Relaxed structures: InGaZnO4

In InGaZnO4, every Ga atom was replaced by Al or Sc. Each began in the structure of InGaZnO4, and the atoms and the lattice relaxed within its symmetry.

InGaZnO4 (R3m), relaxed in AM05 (Quantum ESPRESSO):
{"group": "R3m", "cell": {"a": 3.318, "c": 25.795}, "sites": [["Ga", "3a", 0, 0, 0.2129], ["In", "3a", 0, 0, 0.997], ["O", "3a", 0, 0, 0.1363], ["O", "3a", 0, 0, 0.2889], ["O", "3a", 0, 0, 0.7047], ["O", "3a", 0, 0, 0.879], ["Zn", "3a", 0, 0, 0.7812]]}

InAlZnO4 (R3m), relaxed in LDA (CP2K):
{"group": "R3m", "cell": {"a": 3.236, "c": 25.412}, "sites": [["Al", "3a", 0, 0, 0.2127], ["In", "3a", 0, 0, 0.9957], ["O", "3a", 0, 0, 0.1393], ["O", "3a", 0, 0, 0.2859], ["O", "3a", 0, 0, 0.7052], ["O", "3a", 0, 0, 0.8794], ["Zn", "3a", 0, 0, 0.7818]]}

InScZnO4 (R3m), relaxed in AM05 (Quantum ESPRESSO):
{"group": "R3m", "cell": {"a": 3.398, "c": 26.462}, "sites": [["In", "3a", 0, 0, 0.0006], ["O", "3a", 0, 0, 0.1209], ["O", "3a", 0, 0, 0.2958], ["O", "3a", 0, 0, 0.7074], ["O", "3a", 0, 0, 0.8673], ["Sc", "3a", 0, 0, 0.7868], ["Zn", "3a", 0, 0, 0.2213]]}

InAlZnO4 (R3m), held on the lattice of InGaZnO4, relaxed in PBEsol (VASP):
{"group": "R3m", "cell": {"a": 3.318, "c": 25.8}, "sites": [["Al", "3a", 0, 0, 0.2129], ["In", "3a", 0, 0, 0.9956], ["O", "3a", 0, 0, 0.1393], ["O", "3a", 0, 0, 0.2863], ["O", "3a", 0, 0, 0.7045], ["O", "3a", 0, 0, 0.8794], ["Zn", "3a", 0, 0, 0.782]]}

InAlZnO4 (R3m), held on the lattice of InGaZnO4, relaxed in LDA (CP2K):
{"group": "R3m", "cell": {"a": 3.299, "c": 25.578}, "sites": [["Al", "3a", 0, 0, 0.2128], ["In", "3a", 0, 0, 0.9956], ["O", "3a", 0, 0, 0.1392], ["O", "3a", 0, 0, 0.2862], ["O", "3a", 0, 0, 0.7047], ["O", "3a", 0, 0, 0.8792], ["Zn", "3a", 0, 0, 0.7822]]}
